Ni4CuSe8 (F-43m)

The starting structure is a calculated one from the Alexandria database (agm006055460).

Our DFT code relaxed the cell in r2SCAN, with our DFT code's soft PAW datasets, plane waves to 500 eV, Gaussian smearing of 0.1 eV. That geometry also served for the hybrid HSE06 (our DFT code). A copy was also relaxed with PBEsol (our DFT code).

Computing times, on virtual CPUs of a shared AMD EPYC server
Method | k-points | One run
r2SCAN (our DFT code) | 5×5×5 | 60 s on 1 CPU
r2SCAN (VASP) | 5×5×5 | not given
PBEsol (our DFT code) | 5×5×5 | 36 s on 1 CPU
r2SCAN+rVV10 (our DFT code) | 5×5×5 | 32 s on 1 CPU
HSE06 (our DFT code) | 5×5×5 | 1.8 min on 8 CPUs
HSE12 (our DFT code) | 5×5×5 | 3.4 min on 8 CPUs
PBEsol+DMFT (w2dynamics) | 6×6×6 | not given
One run is the wall time to compute the 13-atom cell from scratch, at fixed geometry with those k-points, plus any analysis of its bands, orbitals and charges, which differs between methods. DMFT's k-points and times are for primitive cells, which can have fewer atoms, and one run covers its bands and all the iterations of its loop.

The properties listed below are for a state with no moment on Ni. HSE06 tends to make a metal's bands too wide and its moments too large, so a GGA is often nearer to measurement. The density of states is a broadened average over interpolated bands, and can be 20% or more from the value at the Fermi level itself.

The crystal is cubic (F-43m). Its primitive cell in extended XYZ format, in Å:
13
Lattice="0 4.9917 4.9917 4.9917 0 4.9917 4.9917 4.9917 0" pbc="T T T"
Ni 3.772 6.212 3.772
Ni 3.772 3.772 6.212
Ni 6.212 6.212 6.212
Ni 6.212 3.772 3.772
Cu 0 0 0
Se 6.353 8.622 6.353
Se 6.353 6.353 8.622
Se 8.622 8.622 8.622
Se 8.622 6.353 6.353
Se 6.136 3.847 6.136
Se 6.136 6.136 3.847
Se 3.847 3.847 3.847
Se 3.847 6.136 6.136

At 0 K, PBEsol finds no imaginary vibration at the zone centre.

Property | Method and value
Formation energy (eV/atom) | r2SCAN gives −0.320, PBEsol gives −0.283
Volume per atom (Å³) | r2SCAN gives 19.14, PBEsol gives 18.53
Bulk modulus (GPa) | PBEsol gives 65
Density of states within 0.4 eV of E_F (states/eV per atom) | r2SCAN gives 0.56, HSE06 gives 0.41, PBEsol gives 0.60
Shear modulus (GPa) | PBEsol gives 19
Debye temperature from elasticity (K) | PBEsol gives 216

It has no band gap in r2SCAN, and the states at the Fermi level are mainly Se p and Ni d. It has none in HSE06 or HSE12 either. Dynamical mean-field theory (PBEsol+DMFT in w2dynamics; U = 9.4 eV and J = 0.98 eV on Cu d; U = 8.5 eV and J = 0.93 eV on Ni d; a static U of 3 eV on Se p) describes the paramagnet at 600 K. Such results depend on U and J, and some true Mott insulators stay metals. The paramagnet is a Fermi liquid. It has a mass enhancement of 1.2 and no large unscreened d moment.